Computed properties of FeVF6 (R-3)

FeVF6 was built from CrNiF6 (R-3) by replacing Cr by Fe, then replacing Ni by V.

Our DFT code relaxed the cell in PBEsol, with our DFT code's soft PAW datasets, plane waves to 420 eV, Gaussian smearing of 0.1 eV. A copy was also relaxed with the machine-learned potential SevenNet-0 and r2SCAN (our DFT code).

Computing times, on virtual CPUs of a shared AMD EPYC server
Method | k-points | One run
PBEsol (our DFT code) | 9×9×9 | 78 s on 1 CPU
r2SCAN (our DFT code) | 9×9×9 | 72 s on 1 CPU
HSE06 (VASP) | 5×5×5 | not given
SevenNet-0 | n/a | under 1 s on 1 CPU
One run is the wall time to compute the 8-atom cell from scratch, at fixed geometry with those k-points, plus any analysis of its bands, orbitals and charges, which differs between methods.

Bulk FeVF6 was computed with one antiparallel order, which can lower its symmetry. At its relaxed geometry under PBEsol, the parallel order ends about 220 meV per magnetic atom higher, and no other order was tried.

data_FeVF6
_symmetry_space_group_name_H-M 'R-3'
_symmetry_Int_Tables_number 148
_cell_length_a 5.345
_cell_length_b 5.345
_cell_length_c 13.296
_cell_angle_alpha 90
_cell_angle_beta 90
_cell_angle_gamma 120
loop_
_atom_site_label
_atom_site_fract_x
_atom_site_fract_y
_atom_site_fract_z
F1 0.2146 0.3244 0.0812
Fe1 0 0 0.5
V1 0 0 0

Property | Method and value
Band gap (eV) | PBEsol gives 0.00, r2SCAN gives 0.30
Formation energy (eV/atom) | PBEsol gives −2.547, r2SCAN gives −2.958
Spin moment per atom (μB) | PBEsol gives 0.38, r2SCAN gives 0.38
Volume per atom (Å³) | PBEsol gives 13.71, SevenNet-0 gives 13.72, r2SCAN gives 12.57
Bulk modulus (GPa) | PBEsol gives 14, SevenNet-0 gives 24, r2SCAN gives 27

It has no band gap in PBEsol, and the states at the Fermi level are mainly V d. The hybrid HSE06 in our DFT code has no result, as its electronic state failed the program's own checks. The hybrid HISS in our DFT code has no result, as its electronic state failed the program's own checks.

At 0 K, PBEsol finds no imaginary vibration at the zone centre.